Fe5Co2Ni (P4/mmm)

This crystal was built from Fe5Co2Ni (I4/mmm; itself made from Fe5Co3 by substitution) by rearranging the Co and Ni atoms into a pattern of space group P4/mmm.

Method
We optimised the atoms and lattice with plane-wave PBEsol in VASP, keeping the symmetry. We then ran r2SCAN (VASP) and SOGGA11 (VASP) on the result.

Computing times, on virtual CPUs of a shared Intel Xeon server
Method | k-points | One run
PBEsol (VASP) | 6×6×6 | not given
SOGGA11 (VASP) | 6×6×6 | not given
r2SCAN (VASP) | 6×6×6 | not given
PBEsol+DMFT (w2dynamics) | 6×6×6 | 20 min on 16 CPUs
One run is the wall time to compute the 16-atom cell from scratch, at fixed geometry with those k-points, plus any analysis of its bands, orbitals and charges, which differs between methods. DMFT's k-points and times are for primitive cells, which can have fewer atoms, and one run covers its bands and all the iterations of its loop.

SOGGA11 is a GGA of the Minnesota family, which keeps the gradient expansion to second order and was otherwise fitted to molecules. The density of states is a broadened average over interpolated bands, and can be 20% or more from the value at the Fermi level itself. The spins were started parallel, and another order may lie lower.

Structure
The crystal is tetragonal (P4/mmm). Its primitive cell in POSCAR format:
Fe5Co2Ni
1.0
0 0 5.61
5.6074 0 0
0 5.61 0
Fe Co Ni
10 4 2
Direct
0 0 0
0.5 0.5 0.5
0.2499 0.7522 0.7501
0.7501 0.2478 0.2499
0.7501 0.7522 0.7501
0.2499 0.2478 0.2499
0.2499 0.7522 0.2499
0.7501 0.2478 0.7501
0.2499 0.2478 0.7501
0.7501 0.7522 0.2499
0 0.5 0
0.5 0 0.5
0 0 0.5
0.5 0 0
0.5 0.5 0
0 0.5 0.5

Properties
Formation energy (eV/atom): PBEsol gives 0.011
Spin moment per atom (μB): PBEsol gives 2.17, r2SCAN gives 2.32, SOGGA11 gives 2.10
Volume per atom (Å³): PBEsol gives 11.03
Density of states within 0.4 eV of E_F (states/eV per atom): PBEsol gives 0.91, r2SCAN gives 0.59, SOGGA11 gives 1.09

It has no band gap in PBEsol, and the states at the Fermi level are mainly Fe d and Ni d. The machine-learned potential SevenNet-0 has no result, as it relaxes the crystal to another structure. Dynamical mean-field theory (PBEsol+DMFT in w2dynamics; U = 7.3 eV and J = 0.88 eV on Co d; U = 6.6 eV and J = 0.82 eV on Fe d; U = 8.5 eV and J = 0.93 eV on Ni d) describes the paramagnet at 600 K. Such results depend on U and J. The paramagnet is a bad metal, in which d electrons of Fe scatter too strongly to form quasiparticles, so it has no mass enhancement. It has unscreened d moments of up to 2.2 μB.

Stability
In PBEsol another ordering, of space group P42/mmc, lies 2 meV/atom lower.